Al2AsSb (I-42d)

The starting structure is a calculated one from the Alexandria database (agm002789741).

HSE06: hybrid DFT (our DFT code), gave the structure
r2SCAN: meta-GGA DFT (our DFT code), relaxed for itself
MACE-MPA-0: machine-learned potential, relaxed for itself

Computing times, on virtual CPUs of a shared AMD EPYC server
Method | k-points | One run
HSE06 (our DFT code) | 4×4×4 | 62 s on 2 CPUs
r2SCAN (our DFT code) | 6×6×6 | 63 s on 1 CPU
rSCAN (GPAW) | 6×6×6 | not given
TASK (VASP) | 6×6×6 | not given
B3PW91 (VASP) | 4×4×4 | not given
MACE-MPA-0 | n/a | under 1 s on 1 CPU
One run is the wall time to compute the 8-atom cell from scratch, at fixed geometry with those k-points, plus any analysis of its bands, orbitals and charges, which differs between methods. Semilocal runs correct the energies, forces and stresses of HSE06 (our DFT code) for a coarse k-mesh, and a single run's time leaves them out.

Spin-orbit coupling is left out of the properties listed below, though the crystal holds Sb. The hardness isn't simulated, but is estimated as 0.151 times the shear modulus, by Teter's empirical rule. In tests on known covalent crystals, that was typically within 20% of the measured hardness, and at times 50% off. It leaves out the hardening of real samples by alloying, dopants and other defects.

Property | HSE06 | r2SCAN | MACE-MPA-0
Band gap (eV) | 1.84 | 1.58 | n/a
Formation energy (eV/atom) | −0.440 | −0.433 | −0.302
Volume per atom (Å³) | 25.95 | 25.98 | 26.27
Bulk modulus (GPa) | n/a | n/a | 61
Vickers hardness estimate (GPa) | n/a | n/a | 4.4
Harmonic-mean hole mass (m_e) | n/a | 0.28 | n/a

In HSE06 the gap is direct. Local-orbital LDA in the program CP2K disagrees on the Vickers hardness estimate, giving 5.6 GPa.

At 0 K, HSE06 finds no imaginary vibration at the zone centre.

The crystal is tetragonal (I-42d). Its primitive cell in extended XYZ format, in Å:
8
Lattice="-2.9642 2.9642 5.9061 2.9642 -2.9642 5.9061 2.9642 2.9642 -5.9061" pbc="T T T"
Al 1.482 1.331 4.43
Al 4.295 1.482 1.477
Al 1.482 1.634 -1.477
Al -1.331 1.482 7.383
As 2.964 0 2.953
As 0 0 5.906
Sb 0 2.964 2.953
Sb 0 0 0

Al has 2 As at 2.48 and 2 Sb at 2.65 Å.